Crystal record: In3GaAl2N4P2 (C2)

In3GaAl2N4P2 was modelled from Ga2AlN2As (Imm2; itself made from GaN by substitution) by replacing As by P, then replacing 75% of the Ga by In in an ordered pattern.

Structure relaxed by r2SCAN in the program VASP. Relaxed separately: PBEsol (VASP) and the machine-learned potential SevenNet-l3i5.

Computing times, on virtual CPUs of a shared Intel Xeon server
Method | k-points | One run
r2SCAN (VASP) | 6×7×7 | 2.8 min on 12 CPUs
PBEsol (VASP) | 6×7×7 | 5.7 min on 2 CPUs
mBEEF (VASP) | 6×7×7 | 5 min on 6 CPUs
HSE06 (VASP) | 6×6×6 | 40 min on 16 CPUs
SevenNet-l3i5 | n/a | 1 s on 1 CPU
One run is the wall time to compute the 12-atom cell from scratch, at fixed geometry with those k-points, plus any analysis of its bands, orbitals and charges, which differs between methods. HSE06 (VASP) takes its exact exchange from every second k-point along each axis.

The formation energy's elemental references include orthorhombic P. The density of states is a broadened average over interpolated bands, and can be 20% or more from the value at the Fermi level itself.

Method | Formation energy (eV/atom) | Volume per atom (Å³) | Bulk modulus (GPa) | Density of states within 0.4 eV of E_F (states/eV per atom)
r2SCAN | −0.398 | 16.01 | n/a | 0.06
PBEsol | −0.292 | 15.92 | n/a | 0.08
SevenNet-l3i5 | −0.255 | 16.25 | 106 | n/a

It has no band gap in r2SCAN, and the states at the Fermi level are mainly P p. It has none in HSE06 either.

At 0 K, SevenNet-l3i5 finds no imaginary vibration in a supercell of 48 atoms. Its r2SCAN energy of mixing from Ga2AlN2P and In2AlN2P in the Imm2 structure is +11 meV/atom.

The crystal is monoclinic (C2). Its primitive cell in extended XYZ format, in Å:
12
Lattice="-3.5338 3.6157 0 -3.534 -3.6159 0 1.767 1.8079 7.5165" pbc="T T T"
N -3.529 1.684 6.333
N -0.004 1.932 6.333
N -3.551 1.822 1.315
N -3.516 -1.823 1.315
Al -1.767 1.808 2.211
Al -1.767 -1.808 2.23
In 0 0 0.052
In -3.534 0 0.069
In 0 0 5.195
Ga -3.534 0 5.241
P -5.199 -0.005 3.645
P -1.869 0.005 3.645